Relaxed structures: Ba6Zn2HgIn3

Shear strain was applied to Ba6Zn2HgIn3 between [010] and [100]. The strain is the decrease of the right angle between them, in hundredths of a radian. Indices refer to the conventional cell of the ordered crystal (Immm). On the cubic axes of the simpler crystal in which Hg and Zn aren't told apart, [010] is of the type <100> and [100] is of the type <110>. Only the atoms relaxed in the strained cells.

Ba6Zn2HgIn3 (Immm), relaxed in r2SCAN:
{"group": "Immm", "cell": {"a": 5.932, "b": 8.413, "c": 17.797}, "sites": [["Ba", "4h", 0, 0.2478, 0.5], ["Ba", "8l", 0, 0.2511, 0.1673], ["Hg", "2a", 0, 0, 0], ["In", "2d", 0, 0.5, 0], ["In", "4j", 0, 0.5, 0.3328], ["Zn", "4i", 0, 0, 0.3327]]}

Ba6Zn2HgIn3 (Immm), +2.25% shear strain between [010] and [100], relaxed in r2SCAN:
{"group": "C2/m", "cell": {"a": 10.184, "b": 17.795, "c": 5.932, "beta": 124.32}, "sites": [["Ba", "4i", 0.2477, 0.5, 0.2464], ["Ba", "8j", 0.2489, 0.3327, 0.7503], ["Hg", "2a", 0, 0, 0], ["In", "2d", 0, 0.5, 0.5], ["In", "4h", 0, 0.1672, 0.5], ["Zn", "4g", 0, 0.3327, 0]]}

Ba6Zn2HgIn3 (Immm), +2.25% shear strain between [010] and [100], relaxed in PBEsol:
{"group": "C2/m", "cell": {"a": 9.972, "b": 17.416, "c": 5.804, "beta": 124.3}, "sites": [["Ba", "4i", 0.2473, 0.5, 0.2459], ["Ba", "8j", 0.2487, 0.3326, 0.7504], ["Hg", "2a", 0, 0, 0], ["In", "2d", 0, 0.5, 0.5], ["In", "4h", 0, 0.1668, 0.5], ["Zn", "4g", 0, 0.3328, 0]]}

Ba6Zn2HgIn3 (Immm), +2.25% shear strain between [010] and [100], relaxed in HSE06:
{"group": "C2/m", "cell": {"a": 10.239, "b": 17.895, "c": 5.967, "beta": 124.35}, "sites": [["Ba", "4i", 0.248, 0.5, 0.2468], ["Ba", "8j", 0.249, 0.3328, 0.7502], ["Hg", "2a", 0, 0, 0], ["In", "2d", 0, 0.5, 0.5], ["In", "4h", 0, 0.1674, 0.5], ["Zn", "4g", 0, 0.3327, 0]]}

Ba6Zn2HgIn3 (Immm), +4.5% shear strain between [010] and [100], relaxed in r2SCAN:
{"group": "C2/m", "cell": {"a": 10.075, "b": 17.795, "c": 5.933, "beta": 123.46}, "sites": [["Ba", "4i", 0.2477, 0.5, 0.2449], ["Ba", "8j", 0.2489, 0.3327, 0.7517], ["Hg", "2a", 0, 0, 0], ["In", "2d", 0, 0.5, 0.5], ["In", "4h", 0, 0.1672, 0.5], ["Zn", "4g", 0, 0.3327, 0]]}

Ba6Zn2HgIn3 (Immm), +4.5% shear strain between [010] and [100], relaxed in PBEsol:
{"group": "C2/m", "cell": {"a": 9.865, "b": 17.416, "c": 5.805, "beta": 123.43}, "sites": [["Ba", "4i", 0.2473, 0.5, 0.2443], ["Ba", "8j", 0.2488, 0.3326, 0.752], ["Hg", "2a", 0, 0, 0], ["In", "2d", 0, 0.5, 0.5], ["In", "4h", 0, 0.1668, 0.5], ["Zn", "4g", 0, 0.3328, 0]]}

Ba6Zn2HgIn3 (Immm), +4.5% shear strain between [010] and [100], relaxed in HSE06:
{"group": "C2/m", "cell": {"a": 10.129, "b": 17.895, "c": 5.968, "beta": 123.48}, "sites": [["Ba", "4i", 0.248, 0.5, 0.2455], ["Ba", "8j", 0.249, 0.3328, 0.7514], ["Hg", "2a", 0, 0, 0], ["In", "2d", 0, 0.5, 0.5], ["In", "4h", 0, 0.1673, 0.5], ["Zn", "4g", 0, 0.3327, 0]]}

Ba6Zn2HgIn3 (Immm), +6.75% shear strain between [010] and [100], relaxed in r2SCAN:
{"group": "C2/m", "cell": {"a": 9.967, "b": 17.795, "c": 5.935, "beta": 122.58}, "sites": [["Ba", "4i", 0.2476, 0.5, 0.2435], ["Ba", "8j", 0.2489, 0.3327, 0.7532], ["Hg", "2a", 0, 0, 0], ["In", "2d", 0, 0.5, 0.5], ["In", "4h", 0, 0.1672, 0.5], ["Zn", "4g", 0, 0.3327, 0]]}

Ba6Zn2HgIn3 (Immm), +6.75% shear strain between [010] and [100], relaxed in PBEsol:
{"group": "C2/m", "cell": {"a": 9.759, "b": 17.416, "c": 5.807, "beta": 122.55}, "sites": [["Ba", "4i", 0.2471, 0.5, 0.2427], ["Ba", "8j", 0.2488, 0.3326, 0.7537], ["Hg", "2a", 0, 0, 0], ["In", "2d", 0, 0.5, 0.5], ["In", "4h", 0, 0.1668, 0.5], ["Zn", "4g", 0, 0.3329, 0]]}

Ba6Zn2HgIn3 (Immm), +6.75% shear strain between [010] and [100], relaxed in HSE06:
{"group": "C2/m", "cell": {"a": 10.02, "b": 17.895, "c": 5.97, "beta": 122.61}, "sites": [["Ba", "4i", 0.2479, 0.5, 0.2443], ["Ba", "8j", 0.249, 0.3328, 0.7527], ["Hg", "2a", 0, 0, 0], ["In", "2d", 0, 0.5, 0.5], ["In", "4h", 0, 0.1673, 0.5], ["Zn", "4g", 0, 0.3327, 0]]}
